Relaxed structures: Pb3SnRu2O9

Biaxial strain was applied to Pb3SnRu2O9 in the (100) plane. Positive strain is tensile. The atoms and the rest of the lattice relaxed, so that the only stress is the imposed one.

Pb3SnRu2O9 (P4/mmm), -2% biaxial strain in the (100) plane, spin-polarized, relaxed in PBEsol:
{"group": "Pmmm", "cell": {"a": 3.903, "b": 4.053, "c": 11.72}, "sites": [["O", "1d", 0.5, 0, 0.5], ["O", "1f", 0.5, 0.5, 0], ["O", "1g", 0, 0.5, 0.5], ["O", "2r", 0, 0.5, 0.1633], ["O", "2s", 0.5, 0, 0.1648], ["O", "2t", 0.5, 0.5, 0.3266], ["Pb", "1a", 0, 0, 0], ["Pb", "2q", 0, 0, 0.325], ["Ru", "2t", 0.5, 0.5, 0.1617], ["Sn", "1h", 0.5, 0.5, 0.5]]}

Pb3SnRu2O9 (P4/mmm), -1% biaxial strain in the (100) plane, spin-polarized, relaxed in PBEsol:
{"group": "Pmmm", "cell": {"a": 3.943, "b": 4.017, "c": 11.84}, "sites": [["O", "1d", 0.5, 0, 0.5], ["O", "1f", 0.5, 0.5, 0], ["O", "1g", 0, 0.5, 0.5], ["O", "2r", 0, 0.5, 0.1635], ["O", "2s", 0.5, 0, 0.1643], ["O", "2t", 0.5, 0.5, 0.3264], ["Pb", "1a", 0, 0, 0], ["Pb", "2q", 0, 0, 0.3248], ["Ru", "2t", 0.5, 0.5, 0.1617], ["Sn", "1h", 0.5, 0.5, 0.5]]}

Pb3SnRu2O9 (P4/mmm), +1% biaxial strain in the (100) plane, spin-polarized, relaxed in PBEsol:
{"group": "Pmmm", "cell": {"a": 3.954, "b": 4.022, "c": 12.079}, "sites": [["O", "1d", 0.5, 0, 0.5], ["O", "1f", 0.5, 0.5, 0], ["O", "1g", 0, 0.5, 0.5], ["O", "2r", 0, 0.5, 0.1634], ["O", "2s", 0.5, 0, 0.1637], ["O", "2t", 0.5, 0.5, 0.3256], ["Pb", "1a", 0, 0, 0], ["Pb", "2q", 0, 0, 0.324], ["Ru", "2t", 0.5, 0.5, 0.1614], ["Sn", "1h", 0.5, 0.5, 0.5]]}

Pb3SnRu2O9 (P4/mmm), +2% biaxial strain in the (100) plane, spin-polarized, relaxed in PBEsol:
{"group": "Pmmm", "cell": {"a": 3.926, "b": 4.062, "c": 12.198}, "sites": [["O", "1d", 0.5, 0, 0.5], ["O", "1f", 0.5, 0.5, 0], ["O", "1g", 0, 0.5, 0.5], ["O", "2r", 0, 0.5, 0.163], ["O", "2s", 0.5, 0, 0.1636], ["O", "2t", 0.5, 0.5, 0.3251], ["Pb", "1a", 0, 0, 0], ["Pb", "2q", 0, 0, 0.3233], ["Ru", "2t", 0.5, 0.5, 0.1612], ["Sn", "1h", 0.5, 0.5, 0.5]]}

Pb3SnRu2O9 (P4/mmm), +2% biaxial strain in the (100) plane, other dimensions held, spin-polarized, relaxed in PBEsol:
{"group": "Pmmm", "cell": {"a": 3.983, "b": 4.062, "c": 12.198}, "sites": [["O", "1d", 0.5, 0, 0.5], ["O", "1f", 0.5, 0.5, 0], ["O", "1g", 0, 0.5, 0.5], ["O", "2r", 0, 0.5, 0.1631], ["O", "2s", 0.5, 0, 0.1629], ["O", "2t", 0.5, 0.5, 0.3249], ["Pb", "1a", 0, 0, 0], ["Pb", "2q", 0, 0, 0.323], ["Ru", "2t", 0.5, 0.5, 0.161], ["Sn", "1h", 0.5, 0.5, 0.5]]}
